Relaxed structures from a DFT study of S on Ge's site in Ge (Fd-3m)

They can include metastable forms and reference structures, such as a clean host or a free molecule. Learned potentials proposed many of the starting structures, and made any amorphous part.

A periodic cell (Ge53S, charge +2), relaxed in r2SCAN with forces of up to 0.17 eV/Å left:
54
Lattice="8.5147 -8.5147 0 8.5147 0 8.5147 0 -8.5147 8.5147" pbc="T T T"
Ge 4.97 -3.549 2.127
Ge 7.778 -6.354 2.156
Ge 2.165 -0.744 2.165
Ge 3.544 -4.966 3.533
Ge 9.172 -10.651 3.56
Ge 6.376 -7.847 3.556
Ge 7.797 -9.226 4.99
Ge 4.975 -6.354 4.952
Ge 10.652 -6.381 4.988
Ge 7.787 -3.556 4.95
Ge 2.15 -3.537 4.951
Ge 4.961 -0.739 4.952
Ge 9.189 -13.478 6.373
Ge 6.383 -10.653 6.398
Ge 12.052 -10.633 6.394
Ge 3.562 -7.845 6.372
Ge 9.224 -7.802 6.39
Ge 6.398 -4.971 6.394
Ge 7.819 -12.045 7.802
Ge 4.99 -9.22 7.803
Ge 10.639 -9.216 7.797
Ge 7.81 -6.39 7.797
Ge 13.461 -6.388 7.802
Ge 2.181 -6.339 7.762
Ge 10.633 -3.562 7.804
Ge 4.967 -3.545 7.773
Ge 7.744 -0.762 7.757
S 9.231 -16.313 9.181
Ge 6.385 -13.475 9.18
Ge 3.556 -10.647 9.182
Ge 9.23 -10.63 9.223
Ge 6.399 -7.802 9.224
Ge 12.051 -7.803 9.223
Ge 9.22 -4.976 9.224
Ge 12.081 -13.468 9.285
Ge 14.882 -10.657 9.288
Ge 10.645 -12.031 10.638
Ge 7.807 -9.224 10.627
Ge 13.447 -9.221 10.642
Ge 5.001 -6.388 10.642
Ge 10.643 -6.383 10.628
Ge 7.803 -3.579 10.642
Ge 6.394 -10.641 12.048
Ge 9.225 -7.803 12.041
Ge 12.076 -16.275 12.074
Ge 9.277 -13.472 12.072
Ge 14.896 -13.477 12.087
Ge 12.067 -10.648 12.085
Ge 13.481 -12.063 13.49
Ge 10.635 -9.213 13.451
Ge 7.814 -6.396 13.452
Ge 14.887 -16.279 14.885
Ge 12.066 -13.47 14.915
Ge 9.261 -10.645 14.888

A periodic cell (Ge53S), relaxed in r2SCAN with forces of up to 0.18 eV/Å left:
54
Lattice="8.5147 -8.5147 0 8.5147 0 8.5147 0 -8.5147 8.5147" pbc="T T T"
Ge 7.718 -6.268 2.1
Ge 2.233 -0.805 2.098
Ge 4.962 -3.55 2.161
Ge 9.255 -10.656 3.535
Ge 6.38 -7.769 3.53
Ge 3.533 -4.981 3.56
Ge 7.816 -9.212 4.912
Ge 10.623 -6.405 4.922
Ge 4.938 -6.395 4.985
Ge 2.118 -3.581 4.988
Ge 7.794 -3.53 4.982
Ge 4.978 -0.719 4.981
Ge 6.393 -10.63 6.337
Ge 9.171 -13.51 6.402
Ge 12.059 -10.656 6.39
Ge 3.516 -7.848 6.4
Ge 9.218 -7.811 6.373
Ge 6.375 -4.969 6.389
Ge 7.775 -12.045 7.781
Ge 4.977 -9.248 7.781
Ge 10.637 -9.229 7.787
Ge 2.064 -6.445 7.816
Ge 7.8 -6.392 7.786
Ge 13.464 -6.375 7.78
Ge 4.95 -3.565 7.811
Ge 10.66 -3.574 7.778
Ge 7.833 -0.693 7.763
Ge 12.023 -13.519 9.249
Ge 6.326 -13.431 9.206
Ge 3.595 -10.704 9.204
Ge 9.215 -10.648 9.211
Ge 14.917 -10.63 9.228
Ge 6.378 -7.812 9.21
Ge 12.06 -7.805 9.208
Ge 9.225 -4.972 9.208
S 9.188 -16.357 9.298
Ge 10.619 -12.066 10.639
Ge 7.796 -9.231 10.621
Ge 13.484 -9.209 10.628
Ge 4.959 -6.412 10.64
Ge 10.644 -6.386 10.62
Ge 7.819 -3.551 10.628
Ge 14.894 -13.481 12.038
Ge 12.066 -10.647 12.038
Ge 9.22 -7.808 12.039
Ge 12.063 -16.359 12.057
Ge 9.189 -13.472 12.062
Ge 6.391 -10.635 12.071
Ge 10.64 -9.235 13.437
Ge 7.791 -6.392 13.438
Ge 13.479 -12.065 13.452
Ge 14.905 -16.299 14.9
Ge 12.052 -13.5 14.853
Ge 9.255 -10.645 14.899

A periodic cell (Ge53S, charge -2), relaxed in r2SCAN with forces of up to 0.18 eV/Å left:
54
Lattice="8.5147 -8.5147 0 8.5147 0 8.5147 0 -8.5147 8.5147" pbc="T T T"
Ge 4.977 -3.536 2.121
Ge 7.701 -6.28 2.295
Ge 2.237 -0.815 2.301
Ge 9.19 -10.716 3.547
Ge 6.313 -7.838 3.543
Ge 3.546 -4.969 3.53
Ge 7.81 -9.218 4.913
Ge 10.654 -6.375 4.948
Ge 4.933 -6.395 4.968
Ge 2.121 -3.583 4.97
Ge 7.811 -3.446 5.053
Ge 5.069 -0.704 5.053
Ge 6.38 -10.649 6.311
Ge 9.232 -13.548 6.38
Ge 12.082 -10.671 6.377
Ge 3.48 -7.8 6.375
Ge 9.227 -7.803 6.358
Ge 6.358 -4.949 6.376
Ge 7.819 -12.053 7.716
Ge 4.973 -9.211 7.716
Ge 10.651 -9.229 7.764
Ge 7.8 -6.379 7.763
Ge 13.502 -6.382 7.768
Ge 10.641 -3.525 7.771
Ge 1.728 -6.789 7.89
Ge 4.918 -3.597 7.85
Ge 8.199 -0.308 7.969
Ge 15.016 -10.527 9.024
Ge 11.885 -13.66 9.055
Ge 6.393 -13.441 9.18
Ge 3.584 -10.637 9.181
Ge 9.215 -10.649 9.189
Ge 6.38 -7.816 9.188
Ge 12.071 -7.801 9.198
Ge 9.226 -4.959 9.199
Ge 13.509 -9.266 10.546
Ge 7.762 -3.519 10.546
S 9.737 -15.812 10.6
Ge 10.621 -12.127 10.555
Ge 7.807 -9.222 10.612
Ge 4.904 -6.409 10.556
Ge 10.638 -6.391 10.611
Ge 14.863 -13.488 11.956
Ge 12.055 -10.682 11.955
Ge 6.402 -10.626 12.08
Ge 9.223 -7.807 12.053
Ge 12.175 -16.328 12.164
Ge 9.216 -13.372 12.162
Ge 13.466 -12.077 13.402
Ge 10.677 -9.265 13.407
Ge 7.768 -6.349 13.407
Ge 12.066 -13.473 14.888
Ge 15.02 -16.31 14.959
Ge 9.226 -10.521 14.966

A periodic cell (Ge53S, charge -4), relaxed in r2SCAN with forces of up to 0.15 eV/Å left:
54
Lattice="8.5147 -8.5147 0 8.5147 0 8.5147 0 -8.5147 8.5147" pbc="T T T"
Ge 2.089 -0.743 1.761
S 9.118 -7.34 2.095
Ge 5.142 -3.69 2.183
Ge 7.39 -5.936 2.469
Ge 9.323 -10.622 3.41
Ge 6.223 -7.751 3.603
Ge 3.566 -4.996 3.584
Ge 7.838 -9.191 4.784
Ge 10.592 -6.437 4.761
Ge 2.118 -3.536 4.931
Ge 5.011 -0.656 4.964
Ge 4.856 -6.433 5.11
Ge 7.88 -3.364 5.175
Ge 6.436 -10.62 6.253
Ge 9.215 -7.799 6.302
Ge 9.304 -13.568 6.362
Ge 12.118 -10.673 6.355
Ge 6.363 -4.929 6.412
Ge 3.465 -7.84 6.508
Ge 7.864 -12.051 7.651
Ge 10.661 -9.22 7.719
Ge 13.496 -6.432 7.66
Ge 4.977 -9.323 7.765
Ge 7.811 -6.392 7.773
Ge 10.739 -3.571 7.767
Ge 4.959 -3.549 7.896
Ge 1.774 -6.744 7.979
Ge 8.404 -0.206 8.228
Ge 6.41 -13.479 9.046
Ge 15.089 -10.485 9.048
Ge 11.923 -13.627 9.087
Ge 9.23 -10.641 9.169
Ge 6.374 -7.837 9.184
Ge 12.086 -7.798 9.179
Ge 9.253 -4.963 9.198
Ge 3.692 -10.805 9.315
Ge 10.637 -12.101 10.571
Ge 7.816 -9.233 10.627
Ge 13.535 -9.241 10.557
Ge 4.904 -6.421 10.577
Ge 10.655 -6.403 10.63
Ge 7.798 -3.518 10.572
Ge 12.015 -16.47 11.928
Ge 14.903 -13.512 11.953
Ge 12.074 -10.653 11.986
Ge 6.432 -10.645 12.129
Ge 9.243 -7.825 12.09
Ge 9.168 -13.28 12.178
Ge 13.49 -12.1 13.397
Ge 10.678 -9.281 13.488
Ge 7.766 -6.386 13.456
Ge 12.022 -13.561 14.783
Ge 15.068 -16.424 15.007
Ge 9.262 -10.487 15.138

A periodic cell (Ge53S, charge -3, net moment 1 μB), relaxed in r2SCAN with forces of up to 0.17 eV/Å left:
54
Lattice="8.5147 -8.5147 0 8.5147 0 8.5147 0 -8.5147 8.5147" pbc="T T T"
Ge 5.013 -3.561 2.129
Ge 2.236 -0.825 2.147
Ge 7.619 -6.166 2.31
Ge 9.242 -10.7 3.509
Ge 6.295 -7.795 3.545
Ge 3.556 -4.971 3.545
Ge 7.828 -9.205 4.852
Ge 10.629 -6.408 4.869
Ge 4.918 -6.407 5.003
Ge 2.119 -3.573 4.966
Ge 7.833 -3.414 5.1
Ge 5.065 -0.687 5.05
Ge 6.405 -10.634 6.279
Ge 9.224 -7.805 6.337
Ge 9.263 -13.551 6.388
Ge 12.093 -10.677 6.381
Ge 3.474 -7.79 6.416
Ge 6.354 -4.941 6.39
Ge 7.831 -12.047 7.7
Ge 4.98 -9.234 7.715
Ge 13.501 -6.385 7.747
Ge 10.652 -9.227 7.754
Ge 7.802 -6.386 7.762
Ge 10.667 -3.545 7.758
Ge 1.724 -6.783 7.935
Ge 4.913 -3.602 7.879
Ge 8.253 -0.27 8.055
Ge 15.03 -10.519 9.03
Ge 11.875 -13.667 9.078
Ge 6.386 -13.428 9.157
Ge 3.629 -10.693 9.19
Ge 9.219 -10.646 9.19
Ge 6.376 -7.821 9.188
Ge 12.075 -7.799 9.194
Ge 9.232 -4.959 9.196
S 9.548 -15.869 10.577
Ge 10.617 -12.122 10.572
Ge 13.516 -9.255 10.554
Ge 7.806 -9.225 10.618
Ge 4.895 -6.423 10.571
Ge 10.647 -6.387 10.615
Ge 7.773 -3.519 10.557
Ge 14.872 -13.501 11.954
Ge 12.058 -10.671 11.966
Ge 12.135 -16.395 12.105
Ge 6.41 -10.631 12.1
Ge 9.228 -7.806 12.059
Ge 9.184 -13.346 12.17
Ge 13.474 -12.084 13.397
Ge 10.678 -9.256 13.431
Ge 7.775 -6.355 13.427
Ge 12.049 -13.509 14.84
Ge 15.044 -16.332 14.988
Ge 9.239 -10.496 15.021

A periodic cell (Ge53S, charge -1, net moment 1 μB), relaxed in r2SCAN with forces of up to 0.19 eV/Å left:
54
Lattice="8.5147 -8.5147 0 8.5147 0 8.5147 0 -8.5147 8.5147" pbc="T T T"
S 8.658 -8.373 1.707
Ge 4.978 -3.537 2.118
Ge 7.693 -6.307 2.269
Ge 2.209 -0.824 2.268
Ge 3.546 -4.967 3.537
Ge 9.211 -10.737 3.605
Ge 6.289 -7.815 3.604
Ge 7.803 -9.224 4.933
Ge 10.65 -6.379 4.934
Ge 4.899 -6.385 4.995
Ge 2.128 -3.614 4.998
Ge 7.807 -3.515 4.97
Ge 5.001 -0.706 4.972
Ge 9.247 -13.555 6.412
Ge 12.076 -10.657 6.364
Ge 6.387 -10.644 6.35
Ge 3.474 -7.789 6.404
Ge 9.226 -7.803 6.355
Ge 6.37 -4.954 6.364
Ge 7.829 -12.061 7.744
Ge 4.968 -9.203 7.742
Ge 13.481 -6.366 7.747
Ge 10.658 -3.551 7.747
Ge 10.654 -9.221 7.76
Ge 7.806 -6.376 7.76
Ge 4.963 -3.551 7.807
Ge 8.101 -0.415 7.816
Ge 1.787 -6.732 7.899
Ge 14.997 -10.546 9.049
Ge 11.94 -13.603 9.06
Ge 6.388 -13.456 9.176
Ge 3.573 -10.645 9.173
Ge 9.228 -10.638 9.192
Ge 6.389 -7.803 9.191
Ge 12.072 -7.789 9.186
Ge 9.236 -4.957 9.188
Ge 10.669 -12.088 10.545
Ge 13.525 -9.223 10.544
Ge 4.94 -6.36 10.546
Ge 7.802 -3.503 10.546
Ge 7.819 -9.21 10.606
Ge 10.649 -6.38 10.605
Ge 14.898 -13.458 11.96
Ge 6.406 -10.623 12.046
Ge 12.087 -10.645 11.957
Ge 9.234 -7.795 12.042
Ge 12.115 -16.285 12.056
Ge 9.26 -13.429 12.056
Ge 13.496 -12.047 13.396
Ge 10.697 -9.232 13.399
Ge 7.803 -6.329 13.401
Ge 12.084 -13.459 14.841
Ge 14.949 -16.261 14.874
Ge 9.279 -10.598 14.875

A periodic cell (Ge53S, charge +1, net moment 1 μB), relaxed in r2SCAN with forces of up to 0.21 eV/Å left:
54
Lattice="8.5147 -8.5147 0 8.5147 0 8.5147 0 -8.5147 8.5147" pbc="T T T"
Ge 7.747 -6.311 2.141
Ge 4.97 -3.545 2.14
Ge 2.202 -0.771 2.143
Ge 3.545 -4.97 3.544
Ge 9.216 -10.652 3.553
Ge 6.379 -7.811 3.552
Ge 7.809 -9.22 4.96
Ge 4.96 -6.37 4.968
Ge 10.641 -6.389 4.962
Ge 2.143 -3.556 4.968
Ge 7.793 -3.538 4.965
Ge 4.976 -0.724 4.965
Ge 9.186 -13.484 6.385
Ge 6.39 -10.638 6.379
Ge 12.062 -10.64 6.391
Ge 3.546 -7.84 6.386
Ge 9.224 -7.804 6.386
Ge 6.391 -4.965 6.391
Ge 7.801 -12.044 7.798
Ge 4.984 -9.227 7.799
Ge 10.643 -9.221 7.793
Ge 2.133 -6.38 7.781
Ge 7.808 -6.386 7.792
Ge 13.466 -6.384 7.8
Ge 10.646 -3.564 7.799
Ge 4.965 -3.549 7.792
Ge 7.792 -0.724 7.761
S 9.219 -16.324 9.223
Ge 6.364 -13.457 9.2
Ge 3.572 -10.666 9.2
Ge 9.229 -10.635 9.22
Ge 6.394 -7.8 9.221
Ge 12.057 -7.806 9.223
Ge 9.222 -4.972 9.222
Ge 12.058 -13.486 9.268
Ge 14.904 -10.639 9.263
Ge 10.638 -12.044 10.643
Ge 7.807 -9.222 10.625
Ge 13.468 -9.216 10.643
Ge 4.985 -6.392 10.644
Ge 10.645 -6.383 10.628
Ge 7.812 -3.562 10.642
Ge 9.226 -7.803 12.045
Ge 12.075 -16.309 12.07
Ge 9.238 -13.468 12.07
Ge 14.897 -13.474 12.071
Ge 6.396 -10.634 12.057
Ge 12.069 -10.646 12.072
Ge 13.482 -12.062 13.483
Ge 10.64 -9.22 13.45
Ge 7.807 -6.39 13.45
Ge 14.899 -16.286 14.895
Ge 12.061 -13.483 14.896
Ge 9.26 -10.644 14.895

A periodic cell (Ge53S), relaxed in r2SCAN with forces of up to 0.11 eV/Å left:
54
Lattice="8.5147 -8.5147 0 8.5147 0 8.5147 0 -8.5147 8.5147" pbc="T T T"
S 8.79 -8.24 1.198
Ge 4.976 -3.538 2.137
Ge 7.709 -6.317 2.194
Ge 2.194 -0.812 2.196
Ge 3.547 -4.964 3.546
Ge 9.216 -10.689 3.57
Ge 6.344 -7.809 3.566
Ge 7.817 -9.212 4.935
Ge 4.942 -6.38 4.97
Ge 10.651 -6.376 4.955
Ge 2.13 -3.577 4.976
Ge 7.804 -3.533 4.978
Ge 4.979 -0.711 4.979
Ge 9.253 -13.512 6.438
Ge 6.401 -10.628 6.361
Ge 12.059 -10.649 6.38
Ge 3.521 -7.774 6.429
Ge 9.23 -7.799 6.375
Ge 6.381 -4.968 6.378
Ge 7.826 -12.037 7.766
Ge 4.991 -9.201 7.764
Ge 10.647 -9.219 7.786
Ge 7.809 -6.382 7.786
Ge 13.484 -6.368 7.801
Ge 4.937 -3.577 7.779
Ge 10.661 -3.546 7.801
Ge 7.742 -0.777 7.814
Ge 1.985 -6.535 7.924
Ge 12.013 -13.528 9.188
Ge 6.391 -13.431 9.196
Ge 14.842 -10.703 9.23
Ge 3.598 -10.637 9.195
Ge 9.228 -10.63 9.221
Ge 6.396 -7.8 9.222
Ge 12.063 -7.797 9.215
Ge 9.23 -4.965 9.215
Ge 10.66 -12.054 10.61
Ge 7.815 -9.212 10.639
Ge 13.47 -9.226 10.625
Ge 4.97 -6.37 10.612
Ge 10.646 -6.382 10.63
Ge 7.8 -3.562 10.628
Ge 12.086 -16.3 12.059
Ge 9.246 -13.453 12.058
Ge 14.901 -13.489 12.062
Ge 6.398 -10.63 12.071
Ge 12.059 -10.641 12.059
Ge 9.233 -7.796 12.071
Ge 13.49 -12.054 13.462
Ge 10.672 -9.202 13.475
Ge 7.827 -6.36 13.479
Ge 14.922 -16.286 14.908
Ge 12.073 -13.471 14.891
Ge 9.261 -10.623 14.905

A periodic cell (Ge53S, charge -1, net moment 1 μB), relaxed in r2SCAN with forces of up to 0.15 eV/Å left:
54
Lattice="8.5147 -8.5147 0 8.5147 0 8.5147 0 -8.5147 8.5147" pbc="T T T"
S 8.693 -8.388 1.409
Ge 5.006 -3.542 2.096
Ge 7.719 -6.321 2.167
Ge 2.221 -0.849 2.17
Ge 9.241 -10.733 3.542
Ge 6.346 -7.823 3.53
Ge 3.573 -4.977 3.507
Ge 7.835 -9.233 4.88
Ge 4.943 -6.415 4.937
Ge 10.672 -6.392 4.889
Ge 2.133 -3.621 4.949
Ge 7.833 -3.53 4.94
Ge 5.017 -0.719 4.939
Ge 12.089 -10.678 6.322
Ge 6.42 -10.645 6.311
Ge 9.254 -7.818 6.315
Ge 6.394 -4.979 6.32
Ge 9.291 -13.548 6.411
Ge 3.523 -7.771 6.396
Ge 7.849 -12.062 7.717
Ge 5 -9.217 7.711
Ge 10.675 -9.24 7.726
Ge 7.832 -6.395 7.723
Ge 13.506 -6.378 7.745
Ge 4.945 -3.612 7.749
Ge 10.694 -3.574 7.74
Ge 7.88 -0.686 7.787
Ge 1.875 -6.682 7.911
Ge 11.981 -13.601 9.083
Ge 14.902 -10.691 9.107
Ge 6.408 -13.448 9.157
Ge 3.614 -10.66 9.151
Ge 9.251 -10.646 9.169
Ge 6.418 -7.817 9.162
Ge 12.088 -7.814 9.16
Ge 9.255 -4.984 9.161
Ge 10.684 -12.089 10.54
Ge 13.514 -9.25 10.547
Ge 4.975 -6.39 10.54
Ge 7.847 -9.217 10.585
Ge 10.674 -6.397 10.582
Ge 7.82 -3.564 10.555
Ge 12.112 -16.327 12.005
Ge 9.258 -13.459 12.008
Ge 14.92 -13.506 11.982
Ge 12.088 -10.66 11.978
Ge 6.433 -10.631 12.023
Ge 9.261 -7.808 12.031
Ge 13.518 -12.068 13.39
Ge 10.715 -9.224 13.418
Ge 7.847 -6.357 13.423
Ge 12.104 -13.489 14.822
Ge 14.961 -16.292 14.871
Ge 9.3 -10.629 14.866

A periodic cell (Ge127S), relaxed in r2SCAN:
128
Lattice="11.353 -11.353 0 11.353 0 11.353 0 -11.353 11.353" pbc="T T T"
Ge 10.568 -9.125 2.142
Ge 7.791 -6.371 2.145
Ge 4.981 -3.562 2.145
Ge 2.224 -0.79 2.141
Ge 12.079 -13.482 3.549
Ge 9.226 -10.624 3.548
Ge 6.383 -7.805 3.56
Ge 3.548 -4.97 3.56
Ge 10.652 -12.053 4.955
Ge 7.799 -9.221 4.974
Ge 13.475 -9.232 4.96
Ge 4.964 -6.389 4.981
Ge 10.638 -6.376 4.98
Ge 2.131 -3.555 4.975
Ge 7.803 -3.549 4.98
Ge 4.975 -0.716 4.978
Ge 12.06 -16.321 6.404
Ge 9.23 -13.477 6.378
Ge 14.899 -13.483 6.394
Ge 6.386 -10.646 6.404
Ge 12.062 -10.644 6.394
Ge 3.543 -7.81 6.408
Ge 9.224 -7.807 6.394
Ge 6.383 -4.97 6.405
Ge 10.637 -14.896 7.806
Ge 7.809 -12.07 7.806
Ge 13.482 -12.063 7.811
Ge 4.955 -9.229 7.825
Ge 10.643 -9.225 7.811
Ge 16.317 -9.219 7.803
Ge 2.123 -6.399 7.825
Ge 7.803 -6.391 7.815
Ge 13.486 -6.391 7.804
Ge 4.963 -3.549 7.815
Ge 10.641 -3.541 7.818
Ge 7.811 -0.713 7.818
Ge 12.022 -19.162 9.236
Ge 9.215 -16.312 9.226
Ge 14.897 -16.329 9.239
Ge 6.391 -13.491 9.225
Ge 12.058 -13.482 9.231
Ge 17.743 -13.485 9.238
Ge 3.543 -10.681 9.236
Ge 9.224 -10.649 9.231
Ge 14.9 -10.639 9.23
Ge 6.376 -7.808 9.24
Ge 12.067 -7.809 9.232
Ge 9.223 -4.965 9.236
Ge 7.796 -14.908 10.65
Ge 13.479 -14.901 10.645
Ge 10.64 -12.066 10.649
Ge 16.318 -12.062 10.643
Ge 2.131 -9.22 10.609
Ge 7.804 -9.227 10.645
Ge 19.143 -9.212 10.649
Ge 10.645 -6.389 10.644
Ge 16.328 -6.38 10.647
Ge 13.494 -3.565 10.648
Ge 10.632 -0.725 10.58
Ge 10.624 -17.725 10.651
Ge 4.978 -12.082 10.651
Ge 13.482 -9.226 10.65
Ge 4.954 -6.398 10.659
Ge 7.814 -3.543 10.654
S 12.056 -22.006 12.041
Ge 14.879 -19.179 12.102
Ge 9.179 -19.117 12.067
Ge 6.383 -16.323 12.086
Ge 12.059 -16.318 12.069
Ge 17.737 -16.322 12.09
Ge 3.588 -13.529 12.066
Ge 9.218 -13.487 12.068
Ge 14.898 -13.481 12.07
Ge 20.595 -13.465 12.085
Ge 6.386 -10.647 12.068
Ge 12.06 -10.647 12.073
Ge 17.734 -10.644 12.068
Ge 9.226 -7.81 12.069
Ge 14.906 -7.803 12.065
Ge 12.063 -4.973 12.068
Ge 13.467 -17.735 13.496
Ge 10.639 -14.902 13.485
Ge 16.313 -14.895 13.493
Ge 7.803 -12.066 13.485
Ge 13.481 -12.064 13.489
Ge 19.159 -12.05 13.489
Ge 4.97 -9.238 13.496
Ge 10.643 -9.226 13.489
Ge 16.32 -9.221 13.484
Ge 7.811 -6.393 13.492
Ge 13.487 -6.387 13.483
Ge 10.655 -3.549 13.489
Ge 14.907 -22.014 14.912
Ge 17.741 -19.165 14.912
Ge 12.046 -19.15 14.915
Ge 9.222 -16.319 14.913
Ge 14.893 -16.318 14.912
Ge 20.584 -16.32 14.908
Ge 6.386 -13.484 14.913
Ge 12.059 -13.486 14.91
Ge 17.741 -13.476 14.908
Ge 9.22 -10.647 14.91
Ge 14.903 -10.643 14.909
Ge 12.066 -7.804 14.909
Ge 16.317 -17.742 16.314
Ge 13.473 -14.906 16.329
Ge 19.162 -14.899 16.316
Ge 10.637 -12.068 16.324
Ge 16.323 -12.058 16.325
Ge 7.8 -9.234 16.328
Ge 13.486 -9.222 16.324
Ge 10.649 -6.385 16.325
Ge 14.897 -19.162 17.734
Ge 20.572 -19.156 17.735
Ge 17.738 -16.321 17.735
Ge 14.903 -13.487 17.736
Ge 12.061 -10.645 17.737
Ge 17.735 -22.003 17.76
Ge 12.057 -16.323 17.76
Ge 9.223 -13.483 17.756
Ge 13.482 -12.07 19.144
Ge 10.635 -9.225 19.144
Ge 19.157 -17.737 19.154
Ge 16.32 -14.904 19.154
Ge 20.567 -21.972 20.578
Ge 17.732 -19.151 20.576
Ge 14.908 -16.331 20.577
Ge 12.09 -13.493 20.577

A periodic cell (Ge127S, charge -2), relaxed in r2SCAN:
128
Lattice="11.353 -11.353 0 11.353 0 11.353 0 -11.353 11.353" pbc="T T T"
Ge 7.83 -6.403 2.115
Ge 4.95 -3.523 2.115
Ge 10.543 -9.154 2.327
Ge 2.201 -0.812 2.33
Ge 6.39 -7.804 3.542
Ge 3.55 -4.965 3.542
Ge 12.012 -13.555 3.587
Ge 9.152 -10.694 3.586
Ge 10.642 -12.065 4.977
Ge 7.785 -9.223 4.982
Ge 13.491 -9.216 4.987
Ge 4.971 -6.383 4.958
Ge 10.627 -6.305 5.049
Ge 2.131 -3.57 4.981
Ge 7.803 -3.552 4.972
Ge 5.049 -0.726 5.049
Ge 12.063 -16.331 6.393
Ge 9.218 -13.488 6.387
Ge 14.912 -13.499 6.406
Ge 6.375 -10.643 6.392
Ge 12.067 -10.641 6.396
Ge 3.549 -7.804 6.384
Ge 9.208 -7.795 6.406
Ge 6.383 -4.971 6.399
Ge 10.638 -14.908 7.799
Ge 7.798 -12.068 7.799
Ge 13.484 -12.07 7.806
Ge 4.951 -9.241 7.804
Ge 10.636 -9.225 7.805
Ge 16.333 -9.219 7.819
Ge 2.114 -6.401 7.803
Ge 7.789 -6.389 7.834
Ge 13.486 -6.374 7.82
Ge 4.965 -3.565 7.834
Ge 10.655 -3.49 7.863
Ge 7.863 -0.699 7.862
Ge 12.101 -19.216 9.211
Ge 14.897 -16.357 9.238
Ge 9.222 -16.334 9.222
Ge 6.372 -13.484 9.221
Ge 12.061 -13.492 9.228
Ge 17.76 -13.492 9.236
Ge 14.907 -10.65 9.231
Ge 3.487 -10.608 9.209
Ge 9.214 -10.646 9.228
Ge 6.348 -7.809 9.238
Ge 12.055 -7.801 9.231
Ge 9.214 -4.947 9.235
Ge 10.679 -17.76 10.589
Ge 7.798 -14.908 10.63
Ge 13.478 -14.92 10.64
Ge 10.638 -12.068 10.639
Ge 16.329 -12.071 10.642
Ge 4.945 -12.028 10.589
Ge 19.187 -9.257 10.608
Ge 7.786 -9.228 10.64
Ge 13.478 -9.228 10.638
Ge 10.635 -6.377 10.642
Ge 16.326 -6.379 10.642
Ge 13.448 -3.52 10.608
Ge 1.779 -9.574 10.698
Ge 4.888 -6.465 10.692
Ge 7.828 -3.526 10.684
Ge 10.999 -0.351 10.837
Ge 14.723 -19.337 11.942
Ge 20.702 -13.357 11.924
Ge 9.249 -19.174 12.019
Ge 17.715 -16.344 12.032
Ge 3.532 -13.458 12.019
Ge 6.388 -16.317 12.074
Ge 12.054 -16.343 12.062
Ge 9.215 -13.491 12.061
Ge 14.902 -13.496 12.059
Ge 6.363 -10.653 12.062
Ge 12.058 -10.649 12.066
Ge 17.754 -10.643 12.059
Ge 9.21 -7.804 12.059
Ge 14.902 -7.804 12.059
Ge 12.063 -4.953 12.06
S 12.566 -21.497 13.414
Ge 13.469 -17.805 13.441
Ge 19.181 -12.108 13.424
Ge 4.902 -9.237 13.443
Ge 10.597 -3.526 13.424
Ge 10.64 -14.909 13.473
Ge 16.314 -14.93 13.474
Ge 7.796 -12.066 13.473
Ge 13.483 -12.074 13.473
Ge 10.633 -9.224 13.473
Ge 16.323 -9.228 13.47
Ge 7.776 -6.392 13.473
Ge 13.478 -6.383 13.47
Ge 17.698 -19.187 14.871
Ge 14.873 -16.363 14.87
Ge 9.219 -16.315 14.913
Ge 20.569 -16.316 14.871
Ge 6.392 -13.488 14.914
Ge 12.056 -13.488 14.901
Ge 17.743 -13.489 14.871
Ge 9.22 -10.652 14.901
Ge 14.898 -10.643 14.896
Ge 12.062 -7.808 14.896
Ge 14.993 -22.015 15.016
Ge 12.045 -19.067 15.015
Ge 16.308 -17.752 16.308
Ge 13.48 -14.924 16.299
Ge 19.155 -14.904 16.301
Ge 10.644 -12.065 16.323
Ge 16.332 -12.067 16.296
Ge 7.785 -9.228 16.299
Ge 13.476 -9.229 16.318
Ge 10.638 -6.374 16.296
Ge 20.567 -19.159 17.705
Ge 17.734 -16.326 17.725
Ge 14.902 -13.493 17.704
Ge 17.795 -21.997 17.806
Ge 14.901 -19.157 17.769
Ge 12.062 -16.264 17.806
Ge 9.223 -13.483 17.754
Ge 12.061 -10.647 17.752
Ge 19.157 -17.744 19.137
Ge 16.315 -14.903 19.137
Ge 13.498 -12.096 19.136
Ge 10.614 -9.208 19.137
Ge 20.684 -22.044 20.636
Ge 17.755 -19.159 20.589
Ge 14.899 -16.303 20.589
Ge 12.014 -13.374 20.639
